Monoclinic BaSrIn2O5 from first principles

BaSrIn2O5 was modelled from Ba2In2O5 (Ima2) by replacing 50% of the Ba by Sr in an ordered pattern.

Method
Structure relaxed by PBE in the program VASP. Also run on that structure: the hybrid HSE06@PBE (GPAW). Relaxed separately: the machine-learned potential SevenNet-0.

Computing times, on virtual CPUs of a shared server
Method | k-points | One run
PBE (VASP) | 4×4×4 | not given
HSE06@PBE (GPAW) | 2×2×2 | 7.3 min on 6 CPUs
SevenNet-0 | n/a | under 1 s on 1 CPU
One run is the wall time to compute the 18-atom cell from scratch, at fixed geometry with those k-points, plus any analysis of its bands, orbitals and charges, which differs between methods.

Properties
Band gap (eV): PBE gives 0.95, HSE06@PBE gives 2.15
Formation energy (eV/atom): PBE gives −2.068, SevenNet-0 gives −2.111
Volume per atom (Å³): PBE gives 16.99, SevenNet-0 gives 16.99
Bulk modulus (GPa): SevenNet-0 gives 96

In PBE the gap is direct; the valence edge is mainly O p. mBJ in the program VASP has no result, as it failed a test of convergence.

Stability
At 0 K, SevenNet-0 finds no imaginary vibration in a supercell of 72 atoms. Its PBE energy of mixing from Ba2In2O5 and Sr2In2O5 in the Ima2 structure is +10 meV/atom.

Structure
data_BaSrIn2O5
_symmetry_space_group_name_H-M 'Cm'
_symmetry_Int_Tables_number 8
_cell_length_a 8.626
_cell_length_b 16.438
_cell_length_c 5.997
_cell_angle_alpha 90
_cell_angle_beta 134.02
_cell_angle_gamma 90
loop_
_atom_site_label
_atom_site_fract_x
_atom_site_fract_y
_atom_site_fract_z
O1 0.6174 0 0.2211
O2 0.3676 0 0.4805
O3 0.1914 0.1121 0.8642
O4 0.3291 0.389 0.0304
O5 0.4903 0.2355 0.4748
O6 0.0035 0.2604 0.9817
In1 0.6829 0 0.9405
In2 0.3123 0 0.0719
In3 0.2503 0.25 0.9766
Sr1 0.2254 0.1425 0.4674
Ba1 0.2699 0.3592 0.5012